CsRbRe2N4F4 (C2)

CsRbRe2N4F4 was modelled from CsReN2F2 (C2/c; itself made from CsReO4 by substitution) by replacing 50% of the Cs by Rb in an ordered pattern.

How was it computed?
PBEsol: plane-wave DFT (VASP), gave the structure
HSE06@PBE: hybrid DFT (GPAW), at the PBEsol geometry
PET-MAD-S 1.6: machine-learned potential, relaxed for itself

Computing times, on virtual CPUs of a shared server
Method | k-points | One run
PBEsol (VASP) | 4×4×4 | not given
revTPSS (VASP) | 4×4×4 | not given
HSE06@PBE (GPAW) | 3×3×2 | 2.7 min on 4 CPUs
PET-MAD-S 1.6 | n/a | under 1 s on 1 CPU
One run is the wall time to compute the 12-atom cell from scratch, at fixed geometry with those k-points, plus any analysis of its bands, orbitals and charges, which differs between methods.

A machine-learned potential finds that this structure, once disturbed, distorts and gains at least 113 meV per atom. Spin-orbit coupling is left out of the properties listed below, though the crystal holds Re.

Where are the atoms?
The crystal is monoclinic (C2). Its primitive cell in fractional coordinates:
a, b, c = 6.022, 6.022, 6.34 Å; α, β, γ = 105.05°, 105.05°, 82.11°
N 0.1674 0.8262 0.9698
N 0.1738 0.8326 0.5302
N 0.8269 0.1642 0.0264
N 0.8358 0.1731 0.4736
F 0.2457 0.193 0.3483
F 0.1933 0.2447 0.867
F 0.7553 0.8067 0.633
F 0.807 0.7543 0.1517
Rb 0.4699 0.5301 0.25
Cs 0.5235 0.4765 0.75
Re 0.0385 0.9615 0.75
Re 0.9628 0.0372 0.25

Re has 2 F at 1.94 and 2 N at 1.75 Å.

What does the calculation predict?
Method | Band gap (eV) | Formation energy (eV/atom) | Volume per atom (Å³)
PBEsol | 1.09 | −1.065 | 17.82
HSE06@PBE | 2.06 | n/a | n/a
PET-MAD-S 1.6 | n/a | −1.259 | 18.42

In PBEsol the gap is nearly direct; the valence edge is mainly N p. In Quantum ESPRESSO, PBEsol gives a band gap of 1.18 eV.

What is known of its stability?
At 0 K, PBEsol finds it unstable, with imaginary vibration at the zone centre (down to 182i cm⁻¹).